Relaxed structures: ScIn2GaO6

Hydrostatic pressure was applied to ScIn2GaO6. The atoms and the lattice relaxed at each pressure.

ScIn2GaO6 (P-6m2), at 2 GPa, relaxed in PBE (VASP):
{"group": "P-6m2", "cell": {"a": 3.415, "c": 12.356}, "sites": [["Ga", "1d", "1/3", "2/3", 0.5], ["In", "2i", "2/3", "1/3", 0.2584], ["O", "1e", "2/3", "1/3", 0], ["O", "1f", "2/3", "1/3", 0.5], ["O", "2g", 0, 0, 0.1723], ["O", "2h", "1/3", "2/3", 0.3411], ["Sc", "1a", 0, 0, 0]]}

ScIn2GaO6 (P-6m2), at 4 GPa, relaxed in PBE (VASP):
{"group": "P-6m2", "cell": {"a": 3.403, "c": 12.299}, "sites": [["Ga", "1d", "1/3", "2/3", 0.5], ["In", "2i", "2/3", "1/3", 0.2583], ["O", "1e", "2/3", "1/3", 0], ["O", "1f", "2/3", "1/3", 0.5], ["O", "2g", 0, 0, 0.1723], ["O", "2h", "1/3", "2/3", 0.3411], ["Sc", "1a", 0, 0, 0]]}

ScIn2GaO6 (P-6m2), at 6 GPa, relaxed in PBE (VASP):
{"group": "P-6m2", "cell": {"a": 3.392, "c": 12.244}, "sites": [["Ga", "1d", "1/3", "2/3", 0.5], ["In", "2i", "2/3", "1/3", 0.2582], ["O", "1e", "2/3", "1/3", 0], ["O", "1f", "2/3", "1/3", 0.5], ["O", "2g", 0, 0, 0.1723], ["O", "2h", "1/3", "2/3", 0.341], ["Sc", "1a", 0, 0, 0]]}

ScIn2GaO6 (P-6m2), at 8 GPa, relaxed in PBE (VASP):
{"group": "P-6m2", "cell": {"a": 3.381, "c": 12.193}, "sites": [["Ga", "1d", "1/3", "2/3", 0.5], ["In", "2i", "2/3", "1/3", 0.2581], ["O", "1e", "2/3", "1/3", 0], ["O", "1f", "2/3", "1/3", 0.5], ["O", "2g", 0, 0, 0.1722], ["O", "2h", "1/3", "2/3", 0.3409], ["Sc", "1a", 0, 0, 0]]}
